Cubic CaSiF6 from first principles

CaSiF6 was built from CaPbF6 (Fm-3m) by replacing Pb by Si.

Structure relaxed by r2SCAN in the program VASP. Also run on that structure: G0W0@PBE (VASP). Relaxed separately: PBEsol (VASP).

Computing times, on virtual CPUs of a shared Intel Xeon server
Method | k-points | One run
r2SCAN (VASP) | 5×5×5 | not given
r2SCAN (GPAW) | 5×5×5 | 77 s on 2 CPUs
PBEsol (VASP) | 5×5×5 | not given
GLLB-SC (GPAW) | 5×5×5 | 44 s on 2 CPUs
HSE06@PBE (GPAW) | 3×3×3 | 50 s on 2 CPUs
G0W0@PBE (VASP) | 2×2×2 | not given
One run is the wall time to compute the 8-atom cell from scratch, at fixed geometry with those k-points, plus any analysis of its bands, orbitals and charges, which differs between methods.

The G0W0@PBE gap is rough, as its k-mesh is coarse.

The crystal is cubic (Fm-3m). Its primitive cell in JSON:
{"lattice_angstrom": [[0.0, 3.9397, 3.9397], [3.9397, 0.0, 3.9397], [3.9397, 3.9397, 0.0]], "species": ["F", "F", "F", "F", "F", "F", "Ca", "Si"], "fractional": [[0.7851, 0.7851, 0.2149], [0.7851, 0.2149, 0.7851], [0.2149, 0.2149, 0.7851], [0.2149, 0.7851, 0.7851], [0.7851, 0.2149, 0.2149], [0.2149, 0.7851, 0.2149], [0.5, 0.5, 0.5], [0.0, 0.0, 0.0]]}

Ca has 6 F at 2.25 Å; Si has 6 F at 1.69 Å.

Property | r2SCAN | G0W0@PBE | PBEsol
Band gap (eV) | 8.30 | 11.66 | 7.49
Formation energy (eV/atom) | −3.765 | n/a | −3.534
Volume per atom (Å³) | 15.29 | n/a | 15.26
Mean static permittivity | n/a | n/a | 4.4
Bulk modulus (GPa) | n/a | n/a | 69
Harmonic-mean electron mass (m_e) | 0.631 | n/a | 0.620

In r2SCAN the gap is direct; the valence edge is mainly F p; the conduction edge is mainly F s and Si s.

At 0 K, PBEsol finds it unstable, with imaginary vibration at the zone centre (down to 30i cm⁻¹).